Sr4ScNbSe8 (C2/m)

This crystal was modelled from Sr4BiNbO8 (C2/m; itself made from Sr2TiO4 by substitution) by replacing Bi by Sc, then replacing O by Se.

Method
We optimised the atoms and lattice with plane-wave PBE in VASP, keeping the symmetry. For comparison we relaxed it with the machine-learned potential MACE-MPA-0.

Computing times, on virtual CPUs of a shared server
Method | k-points | One run
PBE (VASP) | 5×5×3 | 3.9 min on 6 CPUs
MACE-MPA-0 | n/a | under 1 s on 1 CPU
One run is the wall time to compute the 14-atom cell from scratch, at fixed geometry with those k-points, plus any analysis of its bands, orbitals and charges, which differs between methods.

A machine-learned potential finds that this structure, once disturbed, distorts and gains at least 50 meV per atom.

Structure
The crystal is monoclinic (C2/m). Its primitive cell in extended XYZ format, in Å:
14
Lattice="-2.5566 8.2538 0.0336 2.5566 8.2538 0.0336 0 -3.0827 -9.7618" pbc="T T T"
Se 0 12.387 -4.6
Se 0 2.485 -1.178
Se 0 15.186 -2.243
Se 0 8.254 0.034
Se 0 10.94 -8.517
Se 0 1.038 -5.095
Se 0 -1.761 -7.451
Se 0 6.712 -4.847
Sr 0 9.618 -3.078
Sr 0 5.466 -1.304
Sr 0 7.959 -8.391
Sr 0 3.807 -6.617
Nb 0 -1.541 -4.881
Sc 0 0 0

Sc has 6 Se at 2.56 to 2.75 Å; Nb has 6 Se at 2.56 to 2.59 Å.

Stability
At 0 K, MACE-MPA-0 finds it unstable, with imaginary vibration at the zone centre (down to 73i cm⁻¹).

Properties
Method | Formation energy (eV/atom) | Volume per atom (Å³) | Bulk modulus (GPa)
PBE | −1.516 | 29.39 | n/a
MACE-MPA-0 | −1.531 | 29.36 | 46

It has no band gap in PBE.